Relaxed structures: Hf2TaNbN4

In Hf2TaNbN4, every Ta atom was replaced by Ti, V or Zr. Each began in the structure of Hf2TaNbN4, and the atoms and the lattice relaxed within its symmetry.

Hf2TaNbN4 (P3m1), relaxed in r2SCAN+rVV10 (VASP):
{"group": "P3m1", "cell": {"a": 3.048, "c": 11.007}, "sites": [["Hf", "1a", 0, 0, 0.8785], ["Hf", "1c", "2/3", "1/3", 0.1208], ["N", "1b", "1/3", "2/3", 0.2498], ["N", "1b", "1/3", "2/3", 0.5031], ["N", "1b", "1/3", "2/3", 0.7484], ["N", "1b", "1/3", "2/3", 0.9989], ["Nb", "1a", 0, 0, 0.3737], ["Ta", "1c", "2/3", "1/3", 0.6269]]}

Hf2TiNbN4 (P3m1), relaxed in PBEsol (our DFT code):
{"group": "P3m1", "cell": {"a": 3.035, "c": 10.689}, "sites": [["Hf", "1a", 0, 0, 0.8687], ["Hf", "1c", "2/3", "1/3", 0.1241], ["N", "1b", "1/3", "2/3", 0.2566], ["N", "1b", "1/3", "2/3", 0.5034], ["N", "1b", "1/3", "2/3", 0.7421], ["N", "1b", "1/3", "2/3", 0.9976], ["Nb", "1a", 0, 0, 0.3809], ["Ti", "1c", "2/3", "1/3", 0.6266]]}

Hf2TiNbN4 (P3m1), relaxed in r2SCAN+rVV10 (VASP):
{"group": "P3m1", "cell": {"a": 3.05, "c": 10.77}, "sites": [["Hf", "1a", 0, 0, 0.8695], ["Hf", "1c", "2/3", "1/3", 0.1225], ["N", "1b", "1/3", "2/3", 0.253], ["N", "1b", "1/3", "2/3", 0.505], ["N", "1b", "1/3", "2/3", 0.7449], ["N", "1b", "1/3", "2/3", 0.997], ["Nb", "1a", 0, 0, 0.3802], ["Ti", "1c", "2/3", "1/3", 0.6279]]}

Hf2VNbN4 (P3m1), relaxed in r2SCAN+rVV10 (VASP):
{"group": "P3m1", "cell": {"a": 3.018, "c": 10.774}, "sites": [["Hf", "1a", 0, 0, 0.8711], ["Hf", "1c", "2/3", "1/3", 0.1215], ["N", "1b", "1/3", "2/3", 0.2526], ["N", "1b", "1/3", "2/3", 0.5092], ["N", "1b", "1/3", "2/3", 0.7409], ["N", "1b", "1/3", "2/3", 0.9971], ["Nb", "1a", 0, 0, 0.3808], ["V", "1c", "2/3", "1/3", 0.6269]]}

Hf2ZrNbN4 (P3m1), relaxed in PBEsol (our DFT code):
{"group": "P3m1", "cell": {"a": 3.089, "c": 10.885}, "sites": [["Hf", "1a", 0, 0, 0.8758], ["Hf", "1c", "2/3", "1/3", 0.1237], ["N", "1b", "1/3", "2/3", 0.001], ["N", "1b", "1/3", "2/3", 0.253], ["N", "1b", "1/3", "2/3", 0.4936], ["N", "1b", "1/3", "2/3", 0.7527], ["Nb", "1a", 0, 0, 0.3743], ["Zr", "1c", "2/3", "1/3", 0.626]]}

Hf2ZrNbN4 (P3m1), relaxed in r2SCAN+rVV10 (VASP):
{"group": "P3m1", "cell": {"a": 3.102, "c": 10.969}, "sites": [["Hf", "1a", 0, 0, 0.8764], ["Hf", "1c", "2/3", "1/3", 0.1223], ["N", "1b", "1/3", "2/3", 0.0004], ["N", "1b", "1/3", "2/3", 0.2497], ["N", "1b", "1/3", "2/3", 0.4952], ["N", "1b", "1/3", "2/3", 0.755], ["Nb", "1a", 0, 0, 0.3738], ["Zr", "1c", "2/3", "1/3", 0.6273]]}

Hf2VNbN4 (P3m1), held on the lattice of Hf2TaNbN4, relaxed in r2SCAN (our DFT code):
{"group": "P3m1", "cell": {"a": 3.048, "c": 11.025}, "sites": [["Hf", "1a", 0, 0, 0.8709], ["Hf", "1c", "2/3", "1/3", 0.1227], ["N", "1b", "1/3", "2/3", 0.2551], ["N", "1b", "1/3", "2/3", 0.5069], ["N", "1b", "1/3", "2/3", 0.7397], ["N", "1b", "1/3", "2/3", 0.9979], ["Nb", "1a", 0, 0, 0.3809], ["V", "1c", "2/3", "1/3", 0.6258]]}

Hf2VNbN4 (P3m1), held on the lattice of Hf2TaNbN4, relaxed in PBEsol (our DFT code):
{"group": "P3m1", "cell": {"a": 3.033, "c": 10.943}, "sites": [["Hf", "1a", 0, 0, 0.8701], ["Hf", "1c", "2/3", "1/3", 0.1237], ["N", "1b", "1/3", "2/3", 0.2569], ["N", "1b", "1/3", "2/3", 0.5068], ["N", "1b", "1/3", "2/3", 0.7379], ["N", "1b", "1/3", "2/3", 0.9978], ["Nb", "1a", 0, 0, 0.3813], ["V", "1c", "2/3", "1/3", 0.6254]]}

Hf2VNbN4 (P3m1), held on the lattice of Hf2TaNbN4, relaxed in r2SCAN+rVV10 (VASP):
{"group": "P3m1", "cell": {"a": 3.048, "c": 11.007}, "sites": [["Hf", "1a", 0, 0, 0.8715], ["Hf", "1c", "2/3", "1/3", 0.1214], ["N", "1b", "1/3", "2/3", 0.2523], ["N", "1b", "1/3", "2/3", 0.5086], ["N", "1b", "1/3", "2/3", 0.7415], ["N", "1b", "1/3", "2/3", 0.9974], ["Nb", "1a", 0, 0, 0.3804], ["V", "1c", "2/3", "1/3", 0.6269]]}
